Relaxed structures: In2AlP3

In In2AlP3, every P atom was replaced by As or Sb. Each began in the structure of In2AlP3, and the atoms and the lattice relaxed within its symmetry.

In2AlP3 (Imm2), relaxed in r2SCAN (our DFT code):
{"group": "Imm2", "cell": {"a": 4.068, "b": 12.208, "c": 5.76}, "sites": [["Al", "2b", 0, 0.5, 0.9996], ["In", "4d", 0, 0.1641, 0.9997], ["P", "2a", 0, 0, 0.7229], ["P", "4d", 0, 0.3414, 0.7641]]}

In2AlP3 (Imm2), relaxed in vdW-DF3-opt2 (Quantum ESPRESSO):
{"group": "Imm2", "cell": {"a": 4.076, "b": 12.229, "c": 5.77}, "sites": [["Al", "2b", 0, 0.5, 0], ["In", "4d", 0, 0.164, 0.9996], ["P", "2a", 0, 0, 0.7223], ["P", "4d", 0, 0.3415, 0.7643]]}

In2AlAs3 (Imm2), relaxed in r2SCAN (our DFT code):
{"group": "Imm2", "cell": {"a": 4.212, "b": 12.633, "c": 5.96}, "sites": [["Al", "2b", 0, 0.5, 0.9997], ["As", "2a", 0, 0, 0.7239], ["As", "4d", 0, 0.341, 0.7635], ["In", "4d", 0, 0.1641, 0.9998]]}

In2AlAs3 (Imm2), relaxed in vdW-DF3-opt2 (Quantum ESPRESSO):
{"group": "Imm2", "cell": {"a": 4.235, "b": 12.697, "c": 5.989}, "sites": [["Al", "2b", 0, 0.5, 0], ["As", "2a", 0, 0, 0.2765], ["As", "4d", 0, 0.3411, 0.2365], ["In", "4d", 0, 0.1641, 0.0003]]}

In2AlSb3 (Imm2), relaxed in r2SCAN (our DFT code):
{"group": "Imm2", "cell": {"a": 4.544, "b": 13.619, "c": 6.423}, "sites": [["Al", "2b", 0, 0.5, 0.9998], ["In", "4d", 0, 0.1647, 0.0003], ["Sb", "2a", 0, 0, 0.271], ["Sb", "4d", 0, 0.3397, 0.2393]]}

In2AlSb3 (Imm2), relaxed in vdW-DF3-opt2 (Quantum ESPRESSO):
{"group": "Imm2", "cell": {"a": 4.553, "b": 13.645, "c": 6.434}, "sites": [["Al", "2b", 0, 0.5, 0.0005], ["In", "4d", 0, 0.1646, 0.9996], ["Sb", "2a", 0, 0, 0.7285], ["Sb", "4d", 0, 0.3398, 0.7609]]}

In2AlAs3 (Imm2), held on the lattice of In2AlP3, relaxed in r2SCAN (our DFT code):
{"group": "Imm2", "cell": {"a": 4.068, "b": 12.208, "c": 5.76}, "sites": [["Al", "2b", 0, 0.5, 0.9984], ["As", "2a", 0, 0, 0.2773], ["As", "4d", 0, 0.3414, 0.236], ["In", "4d", 0, 0.1641, 0.0012]]}

In2AlAs3 (Imm2), held on the lattice of In2AlP3, relaxed in vdW-DF3-opt2 (Quantum ESPRESSO):
{"group": "Imm2", "cell": {"a": 4.076, "b": 12.229, "c": 5.77}, "sites": [["Al", "2b", 0, 0.5, 0.998], ["As", "2a", 0, 0, 0.2776], ["As", "4d", 0, 0.3414, 0.2359], ["In", "4d", 0, 0.164, 0.0013]]}
